Relaxed structures: ScZn2

In ScZn2, every Zn atom was replaced by Al, Si or Cu. Each began in the structure of ScZn2, and the atoms and the lattice relaxed within its symmetry.

ScZn2 (P6/mmm), relaxed in r2SCAN-L (VASP):
{"group": "P6/mmm", "cell": {"a": 4.317, "c": 3.174}, "sites": [["Sc", "1a", 0, 0, 0], ["Zn", "2d", "1/3", "2/3", 0.5]]}

ScAl2 (P6/mmm), relaxed in r2SCAN-L (VASP):
{"group": "P6/mmm", "cell": {"a": 4.436, "c": 3.157}, "sites": [["Al", "2d", "1/3", "2/3", 0.5], ["Sc", "1a", 0, 0, 0]]}

ScCu2 (P6/mmm), unstable to distortion according to a learned potential, relaxed in r2SCAN (our DFT code):
{"group": "P6/mmm", "cell": {"a": 4.181, "c": 3.049}, "sites": [["Cu", "2d", "1/3", "2/3", 0.5], ["Sc", "1a", 0, 0, 0]]}

ScCu2 (P6/mmm), unstable to distortion according to a learned potential, relaxed in PBEsol (our DFT code):
{"group": "P6/mmm", "cell": {"a": 4.169, "c": 2.985}, "sites": [["Cu", "2d", "1/3", "2/3", 0.5], ["Sc", "1a", 0, 0, 0]]}

ScCu2 (P6/mmm), unstable to distortion according to a learned potential, relaxed in LDA (GPAW):
{"group": "P6/mmm", "cell": {"a": 4.123, "c": 2.938}, "sites": [["Cu", "2d", "1/3", "2/3", 0.5], ["Sc", "1a", 0, 0, 0]]}

ScCu2 (P6/mmm), unstable to distortion according to a learned potential, relaxed in r2SCAN-L (VASP):
{"group": "P6/mmm", "cell": {"a": 4.204, "c": 3.041}, "sites": [["Cu", "2d", "1/3", "2/3", 0.5], ["Sc", "1a", 0, 0, 0]]}

ScCu2 (P6/mmm), held on the lattice of ScZn2, relaxed in LDA (GPAW):
{"group": "P6/mmm", "cell": {"a": 4.227, "c": 3.094}, "sites": [["Cu", "2d", "1/3", "2/3", 0.5], ["Sc", "1a", 0, 0, 0]]}

ScCu2 (P6/mmm), held on the lattice of ScZn2, relaxed in r2SCAN-L (VASP):
{"group": "P6/mmm", "cell": {"a": 4.317, "c": 3.174}, "sites": [["Cu", "2d", "1/3", "2/3", 0.5], ["Sc", "1a", 0, 0, 0]]}
